Relaxed structures: V5Pd7

One point defect at a time was put into V5Pd7: V vacancy (next to 8 Pd and 4 V); Pd-on-V antisite (next to 8 Pd and 4 V); B interstitial. The perfect cell has 36 atoms. Its lattice was held, and the atoms relaxed.

A neutral V vacancy (next to 8 Pd and 4 V) in V5Pd7 (C2/m), 36-atom cell, spin-polarized, relaxed in PBEsol:
35
Lattice="4.2929 -5.6762 -0.0037 -4.2929 -5.6762 0.0037 3.4539 0 -10.1776" pbc="T T T"
V -0.839 -5.676 -10.169
Pd 1.76 -9.452 -9.316
Pd 1.757 -5.676 -9.308
Pd 1.76 -1.9 -9.316
Pd 4.26 -9.462 -8.426
Pd 4.279 -5.676 -8.442
Pd 4.26 -1.89 -8.426
V 6.874 -5.676 -7.708
V 2.578 -7.546 -7.649
V 2.578 -3.807 -7.649
Pd 0.878 -9.46 -6.739
Pd 0.794 -5.676 -6.692
Pd 0.878 -1.893 -6.739
V 3.478 -5.676 -5.871
V -0.831 -3.726 -5.852
V 3.462 -1.95 -5.856
Pd 1.706 -7.561 -5.068
Pd -2.528 -5.676 -5.097
Pd 1.706 -3.791 -5.068
V 4.278 -7.549 -4.311
V 4.278 -3.803 -4.311
Pd -1.677 -7.558 -3.435
Pd 2.572 -5.676 -3.427
Pd -1.677 -3.794 -3.435
V 0.867 0 -2.556
V 0.881 -7.568 -2.509
V 0.881 -3.784 -2.509
Pd -0.792 -5.676 -1.777
Pd -0.812 -9.454 -1.746
Pd -0.812 -1.898 -1.746
Pd 1.692 -9.467 -0.875
Pd 1.695 -5.676 -0.876
Pd 1.692 -1.886 -0.875
V 0.004 -7.565 -0.007
V 0.004 -3.787 -0.007

A neutral V vacancy (next to 8 Pd and 4 V) in V5Pd7 (C2/m), 36-atom cell, spin-polarized, relaxed in r2SCAN (doubtful):
35
Lattice="4.3217 -5.716 -0.0003 -4.3217 -5.716 0.0003 3.4688 0 -10.229" pbc="T T T"
V -0.834 -5.716 -10.216
Pd 1.749 -9.517 -9.352
Pd 1.741 -5.716 -9.358
Pd 1.749 -1.915 -9.352
Pd 4.275 -9.522 -8.477
Pd 4.267 -5.716 -8.49
Pd 4.275 -1.91 -8.477
V 6.848 -5.716 -7.761
V 2.556 -7.623 -7.684
V 2.556 -3.809 -7.684
Pd 5.16 -7.614 -6.772
Pd 5.16 -3.818 -6.772
Pd 0.807 -5.716 -6.738
V -0.87 -7.606 -5.938
V 3.456 -5.716 -5.941
V -0.87 -3.826 -5.938
Pd 1.722 -7.625 -5.109
Pd -2.553 -5.716 -5.101
Pd 1.722 -3.807 -5.109
V 4.331 -7.566 -4.28
V 4.331 -3.866 -4.28
Pd -1.652 -7.61 -3.458
Pd -1.652 -3.822 -3.458
Pd 2.567 -5.716 -3.438
V 0.932 -7.62 -2.553
V 0.932 -3.812 -2.553
V -3.393 -5.716 -2.516
Pd -0.787 -5.716 -1.768
Pd -0.802 -9.537 -1.741
Pd -0.802 -1.895 -1.741
Pd 1.726 -9.518 -0.875
Pd 1.724 -5.716 -0.865
Pd 1.726 -1.915 -0.875
V -0.004 -7.619 -0.005
V -0.004 -3.813 -0.005

A neutral Pd-on-V antisite (next to 8 Pd and 4 V) in V5Pd7 (C2/m), 36-atom cell, spin-polarized, relaxed in PBEsol:
36
Lattice="4.2929 -5.6762 -0.0037 -4.2929 -5.6762 0.0037 3.4539 0 -10.1776" pbc="T T T"
V 7.742 -5.676 -10.18
Pd 1.76 -9.46 -9.317
Pd 1.757 -5.676 -9.307
Pd 1.76 -1.893 -9.317
Pd 4.256 -9.457 -8.429
Pd 4.283 -5.676 -8.449
Pd 4.256 -1.895 -8.429
V 2.58 -7.556 -7.679
V 6.877 -5.676 -7.691
V 2.58 -3.797 -7.679
Pd 0.862 -5.676 -6.764
Pd 0.878 -9.457 -6.744
Pd 0.878 -1.895 -6.744
V -0.827 -7.613 -5.878
V 3.498 -5.676 -5.897
V -0.827 -3.739 -5.878
Pd 1.757 -7.571 -5.111
Pd 6.005 -5.676 -5.087
Pd 1.757 -3.782 -5.111
V 4.272 -7.575 -4.322
V 4.272 -3.777 -4.322
Pd 0.015 -5.676 -4.23
Pd 2.555 -9.442 -3.424
Pd 2.647 -5.676 -3.446
Pd 2.555 -1.911 -3.424
V 0.87 -7.573 -2.496
V 5.137 -5.676 -2.503
V 0.87 -3.779 -2.496
Pd -0.816 -9.45 -1.741
Pd -0.835 -5.676 -1.698
Pd -0.816 -1.903 -1.741
Pd 1.677 -9.46 -0.854
Pd 1.696 -5.676 -0.879
Pd 1.677 -1.892 -0.854
V 0.001 -7.568 -0.002
V 0.001 -3.784 -0.002

A neutral Pd-on-V antisite (next to 8 Pd and 4 V) in V5Pd7 (C2/m), 36-atom cell, spin-polarized, relaxed in r2SCAN (doubtful):
36
Lattice="4.3217 -5.716 -0.0003 -4.3217 -5.716 0.0003 3.4688 0 -10.229" pbc="T T T"
V -0.852 -5.716 -10.224
Pd 1.74 -9.527 -9.356
Pd 1.736 -5.716 -9.367
Pd 1.74 -1.905 -9.356
Pd 4.265 -9.519 -8.486
Pd 4.262 -5.716 -8.483
Pd 4.265 -1.913 -8.486
V 2.563 -7.624 -7.669
V 6.852 -5.716 -7.737
V 2.563 -3.808 -7.669
Pd 5.161 -7.62 -6.77
Pd 0.857 -5.716 -6.804
Pd 5.161 -3.813 -6.77
V 3.499 -5.716 -5.944
V -0.869 -3.816 -5.947
V 3.453 -1.901 -5.947
Pd 1.775 -7.623 -5.138
Pd 6.049 -5.716 -5.105
Pd 1.775 -3.809 -5.138
V 0.011 -9.505 -4.283
V 0.011 -1.927 -4.283
Pd 0.036 -5.716 -4.236
Pd 2.672 -5.716 -3.45
Pd 2.592 -9.516 -3.444
Pd 2.592 -1.916 -3.444
V 0.941 -7.611 -2.571
V 0.941 -3.821 -2.571
V -3.436 -5.716 -2.511
Pd -0.81 -9.509 -1.743
Pd -0.823 -5.716 -1.699
Pd -0.81 -1.923 -1.743
Pd 1.704 -9.51 -0.866
Pd 1.727 -5.716 -0.872
Pd 1.704 -1.922 -0.866
V -0.011 -7.622 -0.014
V -0.011 -3.81 -0.014

A neutral B interstitial in V5Pd7 (C2/m), 36-atom cell, spin-polarized, relaxed in PBEsol:
37
Lattice="4.2929 -5.6762 -0.0037 -4.2929 -5.6762 0.0037 3.4539 0 -10.1776" pbc="T T T"
V -0.838 -5.676 -10.155
V 3.445 -7.574 -10.131
V 3.445 -3.778 -10.131
Pd 1.771 -9.446 -9.3
Pd 1.768 -5.676 -9.287
Pd 1.771 -1.907 -9.3
Pd 4.272 -9.458 -8.436
Pd 4.264 -5.676 -8.42
Pd 4.272 -1.895 -8.436
V 6.888 -5.676 -7.656
V 2.581 -7.582 -7.618
V 2.581 -3.77 -7.618
Pd 0.87 -5.676 -6.754
Pd 0.873 -9.46 -6.749
Pd 0.873 -1.892 -6.749
V 3.457 -9.425 -5.921
V 3.488 -5.676 -5.92
V 3.457 -1.927 -5.921
Pd 1.726 -7.555 -5.1
Pd 6.007 -5.676 -5.094
Pd 1.726 -3.798 -5.1
V -0.089 -5.676 -4.414
V 4.28 -7.586 -4.338
V 4.28 -3.767 -4.338
Pd 2.763 -5.676 -3.499
Pd 2.595 -9.454 -3.45
Pd 2.595 -1.898 -3.45
B 0.929 -5.676 -2.621
V 0.827 -7.747 -2.549
V -3.429 -5.676 -2.512
V 0.827 -3.606 -2.549
Pd -0.832 -9.458 -1.721
Pd -0.885 -5.676 -1.664
Pd -0.832 -1.895 -1.721
Pd 1.684 -9.465 -0.845
Pd 1.717 -5.676 -0.77
Pd 1.684 -1.888 -0.845

A neutral B interstitial in V5Pd7 (C2/m), 36-atom cell, spin-polarized, relaxed in r2SCAN (doubtful):
37
Lattice="4.3217 -5.716 -0.0003 -4.3217 -5.716 0.0003 3.4688 0 -10.229" pbc="T T T"
V 3.468 -7.629 -10.196
V 3.468 -3.803 -10.196
Pd 1.746 -9.509 -9.343
Pd 1.755 -5.716 -9.328
Pd 1.746 -1.923 -9.343
Pd 4.267 -9.54 -8.481
Pd 4.278 -5.716 -8.475
Pd 4.267 -1.892 -8.481
V 2.533 -7.629 -7.674
V 2.533 -3.803 -7.674
V 6.884 -5.716 -7.649
Pd 5.169 -7.625 -6.786
Pd 0.843 -5.716 -6.78
Pd 5.169 -3.807 -6.786
V 3.449 -9.485 -5.969
V 3.457 -5.716 -5.999
V 3.449 -1.947 -5.969
Pd 1.724 -7.614 -5.113
Pd 6.045 -5.716 -5.123
Pd 1.724 -3.818 -5.113
V -0.066 -5.716 -4.402
V 0.018 -9.518 -4.31
V 0.018 -1.914 -4.31
Pd -1.678 -7.615 -3.467
Pd 2.799 -5.716 -3.519
Pd -1.678 -3.817 -3.467
V 0.884 -7.794 -2.56
V -3.401 -5.716 -2.554
B 0.952 -5.716 -2.623
V 0.884 -3.638 -2.56
Pd -0.822 -9.524 -1.727
Pd -0.868 -5.716 -1.659
Pd -0.822 -1.908 -1.727
Pd 1.715 -9.542 -0.855
Pd 1.715 -1.89 -0.855
Pd 1.754 -5.716 -0.779
V 4.321 -5.716 -0.005
